Relaxed structures: Mg2NiO3

Films of Mg2NiO3 with (11-20) faces were cut to different thicknesses. Each has the bulk's composition, and bare surfaces. Indices refer to the conventional cell of the ordered crystal (P-3m1). On the cubic axes of the simpler crystal in which Mg and Ni aren't told apart, (11-20) is of the type {110}. The in-plane lattice was held at the bulk's, and all atoms relaxed.

Mg2NiO3 (P-3m1), spin-polarized, relaxed in HSE06:
{"group": "P-3m1", "cell": {"a": 2.972, "c": 7.221}, "sites": [["Mg", "2d", "1/3", "2/3", 0.332], ["Ni", "1a", 0, 0, 0], ["O", "1b", 0, 0, 0.5], ["O", "2d", "1/3", "2/3", 0.8325]]}

Mg2NiO3 (P-3m1), spin-polarized, relaxed in PBEsol:
{"group": "P-3m1", "cell": {"a": 2.981, "c": 7.159}, "sites": [["Mg", "2d", "1/3", "2/3", 0.3299], ["Ni", "1a", 0, 0, 0], ["O", "1b", 0, 0, 0.5], ["O", "2d", "1/3", "2/3", 0.835]]}

Mg2NiO3 (P-3m1), spin-polarized, relaxed in r2SCAN+rVV10:
{"group": "P-3m1", "cell": {"a": 2.967, "c": 7.192}, "sites": [["Mg", "2d", "1/3", "2/3", 0.3315], ["Ni", "1a", 0, 0, 0], ["O", "1b", 0, 0, 0.5], ["O", "2d", "1/3", "2/3", 0.8326]]}

The (11-20) surface of Mg2NiO3 (P-3m1), 4.5 Å film, spin-polarized, relaxed in HSE06 (doubtful: the run may have ended in a false, metastable or unconverged electronic or spin state):
18
Lattice="7.2212 0 0 0 5.1476 0 0 0 15.981" pbc="T T F"
O 3.611 2.574 6.533
Mg 4.846 0.926 6.607
Ni 0 2.574 6.623
Mg 2.376 4.222 6.607
O 1.124 0.771 6.652
O 6.097 4.376 6.652
Ni 0 0 7.991
O 3.611 0 7.991
Mg 2.389 1.692 7.991
O 5.986 1.741 7.991
O 1.235 3.406 7.991
Mg 4.832 3.455 7.991
O 1.124 0.771 9.329
O 6.097 4.376 9.329
Mg 4.846 0.926 9.374
Ni 0 2.574 9.358
O 3.611 2.574 9.448
Mg 2.376 4.222 9.374

The (11-20) surface of Mg2NiO3 (P-3m1), 4.5 Å film, spin-polarized, relaxed in PBEsol:
18
Lattice="7.1587 0 0 0 5.1633 0 0 0 15.981" pbc="T T F"
O 3.579 2.582 6.53
O 1.072 0.841 6.64
Mg 4.837 0.928 6.571
Ni 0 2.582 6.611
Mg 2.322 4.236 6.571
O 6.087 4.323 6.64
Ni 0 0 7.991
O 3.579 0 7.991
Mg 2.369 1.708 7.991
O 5.959 1.726 7.991
O 1.2 3.437 7.991
Mg 4.79 3.455 7.991
O 1.072 0.841 9.341
O 6.087 4.323 9.341
Mg 4.837 0.928 9.41
Ni 0 2.582 9.37
Mg 2.322 4.236 9.41
O 3.579 2.582 9.451

The (11-20) surface of Mg2NiO3 (P-3m1), 4.5 Å film, spin-polarized, relaxed in r2SCAN:
18
Lattice="7.2105 0 0 0 5.1513 0 0 0 15.981" pbc="T T F"
O 3.605 2.576 6.536
O 1.111 0.806 6.644
Mg 4.851 0.924 6.592
Ni 0 2.576 6.608
Mg 2.359 4.227 6.592
O 6.1 4.345 6.644
Ni 0 0 7.991
O 3.605 0 7.991
Mg 2.387 1.701 7.991
O 5.983 1.731 7.991
O 1.228 3.42 7.991
Mg 4.823 3.45 7.991
O 1.111 0.806 9.337
O 6.1 4.345 9.337
Mg 4.851 0.924 9.389
Ni 0 2.576 9.373
O 3.605 2.576 9.445
Mg 2.359 4.227 9.389

The (11-20) surface of Mg2NiO3 (P-3m1), 4.5 Å film, spin-polarized, relaxed in r2SCAN+rVV10:
18
Lattice="7.192 0 0 0 5.1388 0 0 0 15.981" pbc="T T F"
O 3.596 2.569 6.536
O 1.106 0.807 6.645
Mg 4.841 0.92 6.589
Ni 0 2.569 6.608
Mg 2.351 4.219 6.589
O 6.086 4.332 6.645
Ni 0 0 7.991
O 3.596 0 7.991
Mg 2.382 1.698 7.991
O 5.969 1.726 7.991
O 1.223 3.413 7.991
Mg 4.81 3.441 7.991
O 1.106 0.807 9.337
O 6.086 4.332 9.337
Mg 4.841 0.92 9.392
Ni 0 2.569 9.373
O 3.596 2.569 9.445
Mg 2.351 4.219 9.392

The (11-20) surface of Mg2NiO3 (P-3m1), 6.0 Å film, spin-polarized, relaxed in HSE06:
24
Lattice="7.2212 0 0 0 5.1476 0 0 0 17.4715" pbc="T T F"
O 3.611 2.574 6.549
O 1.167 0.872 6.554
Mg 4.845 0.868 6.638
Ni 0 2.574 6.643
Mg 2.377 4.28 6.638
O 6.054 4.275 6.554
Ni 0 0 7.922
O 3.611 0 7.939
Mg 2.398 1.709 7.878
Mg 4.823 3.438 7.878
O 6.012 1.727 7.969
O 1.209 3.42 7.969
O 1.209 0.847 9.502
Ni 0 2.574 9.549
O 3.611 2.574 9.533
O 6.012 4.301 9.502
Mg 4.823 0.865 9.593
Mg 2.398 4.283 9.593
Ni 0 0 10.828
Mg 2.377 1.706 10.833
Mg 4.845 3.442 10.833
O 3.611 0 10.923
O 6.054 1.701 10.918
O 1.167 3.446 10.918

The (11-20) surface of Mg2NiO3 (P-3m1), 6.0 Å film, spin-polarized, relaxed in PBEsol:
24
Lattice="7.1587 0 0 0 5.1633 0 0 0 17.4715" pbc="T T F"
O 3.579 2.582 6.549
O 1.098 0.884 6.57
Mg 4.843 0.892 6.605
Ni 0 2.582 6.617
Mg 2.316 4.271 6.605
O 6.061 4.279 6.57
Ni 0 0 7.943
O 3.579 0 7.913
Mg 2.366 1.711 7.887
Mg 4.792 3.453 7.887
O 5.98 1.72 8.004
O 1.178 3.443 8.004
O 1.178 0.862 9.467
Ni 0 2.582 9.528
O 5.98 4.302 9.467
Mg 4.792 0.871 9.584
O 3.579 2.582 9.559
Mg 2.366 4.292 9.584
Ni 0 0 10.855
O 3.579 0 10.923
Mg 2.316 1.689 10.867
O 6.061 1.697 10.902
O 1.098 3.466 10.902
Mg 4.843 3.474 10.867

The (11-20) surface of Mg2NiO3 (P-3m1), 6.0 Å film, spin-polarized, relaxed in r2SCAN:
24
Lattice="7.2105 0 0 0 5.1513 0 0 0 17.4715" pbc="T T F"
O 1.154 0.877 6.557
Mg 4.848 0.874 6.622
Ni 0 2.576 6.633
O 3.605 2.576 6.552
Mg 2.362 4.277 6.622
O 6.057 4.275 6.557
Ni 0 0 7.931
O 3.605 0 7.934
Mg 2.392 1.708 7.883
Mg 4.818 3.443 7.883
O 6.007 1.729 7.974
O 1.203 3.423 7.974
O 1.203 0.847 9.497
Ni 0 2.576 9.54
O 3.605 2.576 9.538
O 6.007 4.304 9.497
Mg 4.818 0.867 9.588
Mg 2.392 4.284 9.588
Ni 0 0 10.839
Mg 2.362 1.702 10.849
Mg 4.848 3.45 10.849
O 3.605 0 10.919
O 6.057 1.699 10.914
O 1.154 3.452 10.914

The (11-20) surface of Mg2NiO3 (P-3m1), 6.0 Å film, spin-polarized, relaxed in r2SCAN+rVV10:
24
Lattice="7.192 0 0 0 5.1388 0 0 0 17.4715" pbc="T T F"
O 1.15 0.875 6.56
Mg 4.837 0.871 6.62
Ni 0 2.569 6.633
O 3.596 2.569 6.554
Mg 2.355 4.268 6.62
O 6.042 4.263 6.56
Ni 0 0 7.936
O 3.596 0 7.937
Mg 2.387 1.705 7.888
Mg 4.805 3.434 7.888
O 5.992 1.724 7.977
O 1.2 3.415 7.977
O 1.2 0.846 9.494
Ni 0 2.569 9.535
O 3.596 2.569 9.534
O 5.992 4.293 9.494
Mg 4.805 0.865 9.583
Mg 2.387 4.274 9.583
Ni 0 0 10.838
O 3.596 0 10.918
Mg 2.355 1.698 10.852
O 6.042 1.694 10.912
O 1.15 3.445 10.912
Mg 4.837 3.441 10.852

The (11-20) surface of Mg2NiO3 (P-3m1), 7.5 Å film, spin-polarized, relaxed in HSE06:
30
Lattice="7.2212 0 0 0 5.1476 0 0 0 18.962" pbc="T T F"
O 3.611 2.574 6.549
O 1.168 0.878 6.56
Mg 4.846 0.868 6.624
Ni 0 2.574 6.633
Mg 2.375 4.279 6.624
O 6.053 4.269 6.56
Mg 2.399 1.713 7.925
Mg 4.822 3.434 7.925
Ni 0 0 7.958
O 3.611 0 7.954
O 6.017 1.725 7.984
O 1.204 3.423 7.984
O 1.225 0.863 9.481
Mg 4.821 0.862 9.481
Ni 0 2.574 9.481
O 3.611 2.574 9.481
Mg 2.4 4.286 9.481
O 5.996 4.285 9.481
Ni 0 0 11.004
O 3.611 0 11.008
Mg 2.399 1.713 11.037
O 6.017 1.725 10.978
O 1.204 3.423 10.978
Mg 4.822 3.434 11.037
Mg 4.846 0.868 12.338
Ni 0 2.574 12.329
Mg 2.375 4.279 12.338
O 1.168 0.878 12.402
O 3.611 2.574 12.413
O 6.053 4.269 12.402

The (11-20) surface of Mg2NiO3 (P-3m1), 7.5 Å film, spin-polarized, relaxed in PBEsol:
30
Lattice="7.1587 0 0 0 5.1633 0 0 0 18.962" pbc="T T F"
O 3.579 2.582 6.533
O 1.069 0.865 6.63
Mg 4.857 0.925 6.592
Ni 0 2.582 6.596
Mg 2.302 4.238 6.592
O 6.09 4.298 6.63
O 3.579 0 7.931
Mg 2.368 1.723 7.923
Mg 4.791 3.44 7.923
Ni 0 0 7.967
O 5.956 1.724 8.034
O 1.203 3.44 8.034
O 1.129 0.815 9.481
Mg 4.782 0.877 9.481
Ni 0 2.582 9.481
O 3.579 2.582 9.481
Mg 2.377 4.287 9.481
O 6.03 4.348 9.481
O 5.956 1.724 10.928
O 1.203 3.44 10.928
Ni 0 0 10.995
O 3.579 0 11.031
Mg 2.368 1.723 11.039
Mg 4.791 3.44 11.039
O 1.069 0.865 12.332
O 6.09 4.298 12.332
Mg 4.857 0.925 12.37
Ni 0 2.582 12.366
O 3.579 2.582 12.429
Mg 2.302 4.238 12.37

The (11-20) surface of Mg2NiO3 (P-3m1), 7.5 Å film, spin-polarized, relaxed in r2SCAN:
30
Lattice="7.2105 0 0 0 5.1513 0 0 0 18.962" pbc="T T F"
O 3.605 2.576 6.55
O 1.156 0.882 6.564
Mg 4.85 0.875 6.607
Ni 0 2.576 6.623
Mg 2.36 4.277 6.607
O 6.055 4.269 6.564
O 3.605 0 7.948
Mg 2.394 1.713 7.926
Mg 4.817 3.438 7.926
Ni 0 0 7.962
O 6.015 1.726 7.988
O 1.196 3.425 7.988
O 1.228 0.865 9.481
Mg 4.816 0.861 9.481
Ni 0 2.576 9.481
O 3.605 2.576 9.481
Mg 2.395 4.29 9.481
O 5.983 4.286 9.481
Ni 0 0 11
O 3.605 0 11.014
Mg 2.394 1.713 11.036
O 6.015 1.726 10.974
O 1.196 3.425 10.974
Mg 4.817 3.438 11.036
Ni 0 2.576 12.339
O 1.156 0.882 12.398
Mg 4.85 0.875 12.355
O 3.605 2.576 12.412
Mg 2.36 4.277 12.355
O 6.055 4.269 12.398

The (11-20) surface of Mg2NiO3 (P-3m1), 7.5 Å film, spin-polarized, relaxed in r2SCAN+rVV10:
30
Lattice="7.192 0 0 0 5.1388 0 0 0 18.962" pbc="T T F"
O 1.151 0.88 6.568
Mg 4.84 0.872 6.607
Ni 0 2.569 6.626
O 3.596 2.569 6.553
Mg 2.352 4.267 6.607
O 6.041 4.259 6.568
Mg 2.388 1.709 7.93
Mg 4.804 3.43 7.93
Ni 0 0 7.968
O 3.596 0 7.952
O 6 1.722 7.992
O 1.192 3.417 7.992
O 1.224 0.863 9.481
Mg 4.803 0.859 9.481
Ni 0 2.569 9.481
O 3.596 2.569 9.481
Mg 2.389 4.28 9.481
O 5.968 4.276 9.481
Ni 0 0 10.994
O 3.596 0 11.011
Mg 2.388 1.709 11.032
O 6 1.722 10.97
O 1.192 3.417 10.97
Mg 4.804 3.43 11.032
Ni 0 2.569 12.336
O 1.151 0.88 12.394
Mg 4.84 0.872 12.355
O 3.596 2.569 12.409
Mg 2.352 4.267 12.355
O 6.041 4.259 12.394

The (11-20) surface of Mg2NiO3 (P-3m1), 8.9 Å film, spin-polarized, relaxed in HSE06:
36
Lattice="7.2212 0 0 0 5.1476 0 0 0 20.4525" pbc="T T F"
O 3.611 2.574 6.549
O 1.167 0.877 6.562
Mg 4.846 0.868 6.631
Ni 0 2.574 6.643
Mg 2.375 4.279 6.631
O 6.054 4.271 6.562
Ni 0 0 7.948
O 3.611 0 7.95
Mg 2.399 1.713 7.908
Mg 4.822 3.434 7.908
O 6.015 1.725 7.983
O 1.206 3.422 7.983
O 1.215 0.859 9.494
Mg 4.823 0.86 9.521
Ni 0 2.574 9.515
O 3.611 2.574 9.492
Mg 2.398 4.288 9.521
O 6.007 4.289 9.494
Ni 0 0 10.937
Mg 2.398 1.714 10.932
Mg 4.823 3.433 10.932
O 3.611 0 10.96
O 6.007 1.715 10.959
O 1.215 3.432 10.959
O 1.206 0.849 12.469
Mg 4.822 0.861 12.545
Ni 0 2.574 12.505
O 3.611 2.574 12.503
Mg 2.399 4.287 12.545
O 6.015 4.299 12.469
Ni 0 0 13.81
Mg 2.375 1.706 13.821
Mg 4.846 3.442 13.821
O 3.611 0 13.904
O 6.054 1.697 13.891
O 1.167 3.45 13.891

The (11-20) surface of Mg2NiO3 (P-3m1), 8.9 Å film, spin-polarized, relaxed in PBEsol:
36
Lattice="7.1587 0 0 0 5.1633 0 0 0 20.4525" pbc="T T F"
O 3.579 2.582 6.541
O 1.041 0.873 6.631
Mg 4.866 0.935 6.6
Ni 0 2.582 6.595
Mg 2.293 4.228 6.6
O 6.118 4.291 6.631
O 3.579 0 7.899
Mg 2.367 1.713 7.908
Mg 4.792 3.45 7.908
Ni 0 0 7.974
O 5.951 1.722 8.065
O 1.208 3.441 8.065
O 1.162 0.839 9.446
O 5.997 4.324 9.446
Mg 4.795 0.87 9.515
Ni 0 2.582 9.489
O 3.579 2.582 9.513
Mg 2.364 4.294 9.515
O 3.579 0 10.939
Mg 2.364 1.712 10.938
Mg 4.795 3.451 10.938
Ni 0 0 10.963
O 5.997 1.743 11.007
O 1.162 3.42 11.007
O 1.208 0.859 12.387
O 5.951 4.304 12.387
Mg 4.792 0.869 12.544
Ni 0 2.582 12.478
Mg 2.367 4.294 12.544
O 3.579 2.582 12.554
O 6.118 1.709 13.821
O 1.041 3.454 13.821
Ni 0 0 13.857
O 3.579 0 13.912
Mg 2.293 1.647 13.853
Mg 4.866 3.516 13.853

The (11-20) surface of Mg2NiO3 (P-3m1), 8.9 Å film, spin-polarized, relaxed in r2SCAN:
36
Lattice="7.2105 0 0 0 5.1513 0 0 0 20.4525" pbc="T T F"
O 3.605 2.576 6.55
O 1.155 0.88 6.565
Mg 4.85 0.875 6.614
Ni 0 2.576 6.633
Mg 2.36 4.277 6.614
O 6.056 4.271 6.565
O 3.605 0 7.943
Mg 2.394 1.713 7.91
Mg 4.817 3.439 7.91
Ni 0 0 7.954
O 6.012 1.727 7.988
O 1.199 3.424 7.988
O 1.214 0.86 9.494
Mg 4.818 0.86 9.516
Ni 0 2.576 9.513
O 3.605 2.576 9.491
Mg 2.392 4.292 9.516
O 5.997 4.291 9.494
Ni 0 0 10.939
Mg 2.392 1.716 10.936
Mg 4.818 3.435 10.936
O 3.605 0 10.961
O 5.997 1.716 10.959
O 1.214 3.436 10.959
O 1.199 0.849 12.465
Mg 4.817 0.863 12.543
Ni 0 2.576 12.499
O 3.605 2.576 12.51
Mg 2.394 4.288 12.543
O 6.012 4.303 12.465
Ni 0 0 13.82
Mg 2.36 1.701 13.838
Mg 4.85 3.45 13.838
O 3.605 0 13.903
O 6.056 1.695 13.887
O 1.155 3.456 13.887

The (11-20) surface of Mg2NiO3 (P-3m1), 8.9 Å film, spin-polarized, relaxed in r2SCAN+rVV10:
36
Lattice="7.192 0 0 0 5.1388 0 0 0 20.4525" pbc="T T F"
O 1.15 0.878 6.571
Mg 4.84 0.872 6.615
Ni 0 2.569 6.636
O 3.596 2.569 6.553
Mg 2.352 4.267 6.615
O 6.042 4.26 6.571
O 3.596 0 7.948
Mg 2.388 1.709 7.916
Mg 4.804 3.43 7.916
Ni 0 0 7.962
O 5.997 1.723 7.994
O 1.195 3.416 7.994
O 1.211 0.858 9.495
Mg 4.806 0.857 9.516
Ni 0 2.569 9.514
O 3.596 2.569 9.492
Mg 2.386 4.281 9.516
O 5.981 4.281 9.495
Ni 0 0 10.939
Mg 2.386 1.712 10.937
Mg 4.806 3.427 10.937
O 3.596 0 10.961
O 5.981 1.711 10.958
O 1.211 3.428 10.958
O 1.195 0.847 12.459
Mg 4.804 0.861 12.536
Ni 0 2.569 12.491
O 3.596 2.569 12.504
Mg 2.388 4.278 12.536
O 5.997 4.292 12.459
Ni 0 0 13.816
Mg 2.352 1.698 13.838
Mg 4.84 3.441 13.838
O 3.596 0 13.899
O 6.042 1.691 13.882
O 1.15 3.448 13.882
